Relaxed structures: GaP

In GaP, one Ga atom in 18 was replaced by B, Ti or Ni. All runs used one cell of 36 atoms, in which the atoms and the lattice relaxed.

B substituting for Ga in GaP (P63mc), 1 in 18, relaxed in r2SCAN:
{"group": "R3m", "cell": {"a": 11.421, "c": 18.831}, "sites": [["B", "3a", 0, 0, 0.8885], ["Ga", "3a", 0, 0, 0.2226], ["Ga", "3a", 0, 0, 0.5546], ["Ga", "9b", 0.2176, 0.1088, 0.7258], ["Ga", "9b", 0.2183, 0.1092, 0.0517], ["Ga", "9b", 0.2222, 0.4444, 0.056], ["Ga", "18c", 0.0015, 0.3301, 0.8891], ["P", "3a", 0, 0, 0.347], ["P", "3a", 0, 0, 0.6789], ["P", "3a", 0, 0, 0.9987], ["P", "9b", 0.1971, 0.0986, 0.8522], ["P", "9b", 0.22, 0.11, 0.1778], ["P", "9b", 0.2219, 0.4438, 0.1805], ["P", "18c", 0.0019, 0.3338, 0.3478]]}

B substituting for Ga in GaP (P63mc), 1 in 18, relaxed in PBEsol:
{"group": "R3m", "cell": {"a": 11.392, "c": 18.769}, "sites": [["B", "3a", 0, 0, 0.8885], ["Ga", "3a", 0, 0, 0.2227], ["Ga", "3a", 0, 0, 0.5544], ["Ga", "9b", 0.2174, 0.1087, 0.7262], ["Ga", "9b", 0.218, 0.109, 0.0514], ["Ga", "9b", 0.2221, 0.4443, 0.056], ["Ga", "18c", 0.0016, 0.3299, 0.889], ["P", "3a", 0, 0, 0.3471], ["P", "3a", 0, 0, 0.6788], ["P", "3a", 0, 0, 0.998], ["P", "9b", 0.1961, 0.098, 0.8526], ["P", "9b", 0.22, 0.11, 0.1776], ["P", "9b", 0.2218, 0.4435, 0.1806], ["P", "18c", 0.0021, 0.334, 0.3479]]}

B substituting for Ga in GaP (P63mc), 1 in 18, relaxed in r2SCAN+rVV10:
{"group": "R3m", "cell": {"a": 11.388, "c": 18.785}, "sites": [["B", "3a", 0, 0, 0.8885], ["Ga", "3a", 0, 0, 0.2227], ["Ga", "3a", 0, 0, 0.5547], ["Ga", "9b", 0.2177, 0.1088, 0.7259], ["Ga", "9b", 0.2182, 0.1091, 0.0517], ["Ga", "9b", 0.2222, 0.4444, 0.056], ["Ga", "18c", 0.0015, 0.3301, 0.8891], ["P", "3a", 0, 0, 0.347], ["P", "3a", 0, 0, 0.6789], ["P", "3a", 0, 0, 0.9986], ["P", "9b", 0.1971, 0.0986, 0.8522], ["P", "9b", 0.22, 0.11, 0.1778], ["P", "9b", 0.2219, 0.4437, 0.1805], ["P", "18c", 0.0019, 0.3339, 0.3478]]}

Ti substituting for Ga in GaP (P63mc), 1 in 18, spin-polarized, relaxed in r2SCAN:
{"group": "R3m", "cell": {"a": 11.564, "c": 19.043}, "sites": [["Ga", "3a", 0, 0, 0.2223], ["Ga", "3a", 0, 0, 0.5561], ["Ga", "9b", 0.2214, 0.4427, 0.3881], ["Ga", "9b", 0.222, 0.444, 0.7231], ["Ga", "9b", 0.2222, 0.1111, 0.389], ["Ga", "18c", 0.0011, 0.3334, 0.2224], ["P", "3a", 0, 0, 0.015], ["P", "3a", 0, 0, 0.347], ["P", "3a", 0, 0, 0.6807], ["P", "9b", 0.2197, 0.4393, 0.5123], ["P", "9b", 0.2221, 0.111, 0.5137], ["P", "9b", 0.2221, 0.4442, 0.8474], ["P", "18c", 0.0002, 0.3329, 0.0135], ["Ti", "3a", 0, 0, 0.8871]]}

Ti substituting for Ga in GaP (P63mc), 1 in 18, spin-polarized, relaxed in PBEsol:
{"group": "R3m", "cell": {"a": 11.534, "c": 18.971}, "sites": [["Ga", "3a", 0, 0, 0.2222], ["Ga", "3a", 0, 0, 0.5562], ["Ga", "9b", 0.2214, 0.4429, 0.3882], ["Ga", "9b", 0.222, 0.444, 0.7228], ["Ga", "9b", 0.2221, 0.1111, 0.389], ["Ga", "18c", 0.0002, 0.3345, 0.889], ["P", "3a", 0, 0, 0.014], ["P", "3a", 0, 0, 0.347], ["P", "3a", 0, 0, 0.6809], ["P", "9b", 0.2203, 0.4405, 0.5126], ["P", "9b", 0.222, 0.111, 0.5137], ["P", "9b", 0.2222, 0.4443, 0.8473], ["P", "18c", 0.0003, 0.333, 0.0136], ["Ti", "3a", 0, 0, 0.887]]}

Ti substituting for Ga in GaP (P63mc), 1 in 18, spin-polarized, relaxed in r2SCAN+rVV10:
{"group": "R3m", "cell": {"a": 11.53, "c": 18.994}, "sites": [["Ga", "3a", 0, 0, 0.2223], ["Ga", "3a", 0, 0, 0.5561], ["Ga", "9b", 0.2214, 0.4427, 0.3881], ["Ga", "9b", 0.222, 0.444, 0.7231], ["Ga", "9b", 0.2222, 0.1111, 0.389], ["Ga", "18c", 0, 0.3345, 0.8891], ["P", "3a", 0, 0, 0.0149], ["P", "3a", 0, 0, 0.347], ["P", "3a", 0, 0, 0.6807], ["P", "9b", 0.2196, 0.4392, 0.5122], ["P", "9b", 0.2221, 0.111, 0.5137], ["P", "9b", 0.2221, 0.4442, 0.8474], ["P", "18c", 0.0002, 0.3329, 0.0135], ["Ti", "3a", 0, 0, 0.887]]}

Ni substituting for Ga in GaP (P63mc), 1 in 18, spin-polarized, relaxed in PBEsol (doubtful):
{"group": "R3m", "cell": {"a": 11.409, "c": 18.962}, "sites": [["Ga", "3a", 0, 0, 0.2232], ["Ga", "3a", 0, 0, 0.555], ["Ga", "9b", 0.2178, 0.1089, 0.0558], ["Ga", "9b", 0.2214, 0.1107, 0.7235], ["Ga", "9b", 0.2219, 0.4437, 0.0554], ["Ga", "18c", 0.0046, 0.3371, 0.5557], ["Ni", "3a", 0, 0, 0.891], ["P", "3a", 0, 0, 0.0071], ["P", "3a", 0, 0, 0.347], ["P", "3a", 0, 0, 0.679], ["P", "9b", 0.2047, 0.1024, 0.8477], ["P", "9b", 0.222, 0.444, 0.1798], ["P", "9b", 0.2221, 0.4442, 0.8469], ["P", "18c", 0.001, 0.3335, 0.6801]]}

Ni substituting for Ga in GaP (P63mc), 1 in 18, spin-polarized, relaxed in r2SCAN+rVV10:
{"group": "R3m", "cell": {"a": 11.461, "c": 18.875}, "sites": [["Ga", "3a", 0, 0, 0.2224], ["Ga", "3a", 0, 0, 0.5558], ["Ga", "9b", 0.2191, 0.1095, 0.0543], ["Ga", "9b", 0.2215, 0.1107, 0.7242], ["Ga", "9b", 0.2221, 0.4442, 0.0555], ["Ga", "18c", 0.0017, 0.3347, 0.5555], ["Ni", "3a", 0, 0, 0.8872], ["P", "3a", 0, 0, 0.0064], ["P", "3a", 0, 0, 0.3469], ["P", "3a", 0, 0, 0.6804], ["P", "9b", 0.2136, 0.1068, 0.8492], ["P", "9b", 0.2219, 0.111, 0.1796], ["P", "9b", 0.2221, 0.1111, 0.5135], ["P", "18c", 0.0005, 0.3337, 0.3472]]}
